Relaxed structures: Li2CdPd

One point defect at a time was put into Li2CdPd: Li vacancy; Pd-on-Cd antisite; Pd vacancy. The perfect cell has 32 atoms. Its lattice was held, and the atoms relaxed.

Li2CdPd (Fm-3m), relaxed in r2SCAN (VASP):
{"group": "Fm-3m", "cell": {"a": 6.202}, "sites": [["Cd", "4a", 0, 0, 0], ["Li", "8c", 0.25, 0.25, 0.25], ["Pd", "4b", 0, 0, 0.5]]}

A neutral Li vacancy in Li2CdPd (Fm-3m), 32-atom cell, relaxed in r2SCAN (VASP):
{"group": "F-43m", "cell": {"a": 12.405}, "sites": [["Cd", "16e", 0.1217, 0.1217, 0.1217], ["Cd", "16e", 0.1458, 0.1458, 0.6458], ["Li", "4a", 0, 0, 0], ["Li", "4b", 0, 0, 0.5], ["Li", "4c", 0.25, 0.25, 0.25], ["Li", "24f", 0, 0, 0.2609], ["Li", "24g", 0.0093, 0.25, 0.25], ["Pd", "16e", 0.1227, 0.1227, 0.8773], ["Pd", "16e", 0.1281, 0.1281, 0.3719]]}

A neutral Li vacancy in Li2CdPd (Fm-3m), 32-atom cell, relaxed in PBEsol (Quantum ESPRESSO):
{"group": "F-43m", "cell": {"a": 12.306}, "sites": [["Cd", "16e", 0.1222, 0.1222, 0.1222], ["Cd", "16e", 0.1444, 0.1444, 0.6444], ["Li", "4a", 0, 0, 0], ["Li", "4b", 0, 0, 0.5], ["Li", "4c", 0.25, 0.25, 0.25], ["Li", "24f", 0, 0, 0.2598], ["Li", "24g", 0.0075, 0.25, 0.25], ["Pd", "16e", 0.1229, 0.1229, 0.8771], ["Pd", "16e", 0.128, 0.128, 0.372]]}

A neutral Pd-on-Cd antisite in Li2CdPd (Fm-3m), 32-atom cell, relaxed in r2SCAN (VASP):
{"group": "Fm-3m", "cell": {"a": 12.405}, "sites": [["Cd", "4b", 0, 0, 0.5], ["Cd", "24d", 0, 0.25, 0.25], ["Li", "32f", 0.1192, 0.1192, 0.1192], ["Li", "32f", 0.1252, 0.1252, 0.3748], ["Pd", "4a", 0, 0, 0], ["Pd", "8c", 0.25, 0.25, 0.25], ["Pd", "24e", 0, 0, 0.2521]]}

A neutral Pd-on-Cd antisite in Li2CdPd (Fm-3m), 32-atom cell, relaxed in PBEsol (Quantum ESPRESSO):
{"group": "Fm-3m", "cell": {"a": 12.306}, "sites": [["Cd", "4b", 0, 0, 0.5], ["Cd", "24d", 0, 0.25, 0.25], ["Li", "32f", 0.1196, 0.1196, 0.1196], ["Li", "32f", 0.1252, 0.1252, 0.3748], ["Pd", "4a", 0, 0, 0], ["Pd", "8c", 0.25, 0.25, 0.25], ["Pd", "24e", 0, 0, 0.252]]}

A neutral Pd vacancy in Li2CdPd (Fm-3m), 32-atom cell, relaxed in r2SCAN (VASP):
{"group": "Fm-3m", "cell": {"a": 12.405}, "sites": [["Cd", "8c", 0.25, 0.25, 0.25], ["Cd", "24e", 0, 0, 0.2391], ["Li", "32f", 0.1232, 0.1232, 0.3768], ["Li", "32f", 0.1283, 0.1283, 0.1283], ["Pd", "4a", 0, 0, 0], ["Pd", "24d", 0, 0.25, 0.25]]}

A neutral Pd vacancy in Li2CdPd (Fm-3m), 32-atom cell, relaxed in PBEsol (Quantum ESPRESSO):
{"group": "Fm-3m", "cell": {"a": 12.306}, "sites": [["Cd", "8c", 0.25, 0.25, 0.25], ["Cd", "24e", 0, 0, 0.2394], ["Li", "32f", 0.1227, 0.1227, 0.3773], ["Li", "32f", 0.1276, 0.1276, 0.1276], ["Pd", "4a", 0, 0, 0], ["Pd", "24d", 0, 0.25, 0.25]]}
